Relaxed structures: CrCo2

Hydrostatic pressure was applied to CrCo2. The atoms and the lattice relaxed at each pressure.

CrCo2 (Cm), at 4 GPa, spin-polarized, relaxed in PBEsol:
{"group": "Cm", "cell": {"a": 8.93, "b": 2.435, "c": 5.772, "beta": 104.32}, "sites": [["Co", "2a", 0.0517, 0, 0.6121], ["Co", "2a", 0.165, 0.5, 0.3358], ["Co", "2a", 0.2238, 0.5, 0.9444], ["Co", "2a", 0.386, 0, 0.2772], ["Cr", "2a", 0.0026, 0, 0.005], ["Cr", "2a", 0.329, 0, 0.6631]]}

CrCo2 (Cm), at 8 GPa, spin-polarized, relaxed in PBEsol:
{"group": "Cm", "cell": {"a": 8.892, "b": 2.424, "c": 5.748, "beta": 104.32}, "sites": [["Co", "2a", 0.0518, 0, 0.6121], ["Co", "2a", 0.1649, 0.5, 0.3357], ["Co", "2a", 0.2237, 0.5, 0.9445], ["Co", "2a", 0.3861, 0, 0.2773], ["Cr", "2a", 0.0026, 0, 0.005], ["Cr", "2a", 0.329, 0, 0.663]]}

CrCo2 (Cm), at 12 GPa, spin-polarized, relaxed in PBEsol:
{"group": "Cm", "cell": {"a": 8.856, "b": 2.414, "c": 5.725, "beta": 104.32}, "sites": [["Co", "2a", 0.0519, 0, 0.6121], ["Co", "2a", 0.1649, 0.5, 0.3357], ["Co", "2a", 0.2237, 0.5, 0.9445], ["Co", "2a", 0.3861, 0, 0.2773], ["Cr", "2a", 0.0025, 0, 0.005], ["Cr", "2a", 0.329, 0, 0.663]]}
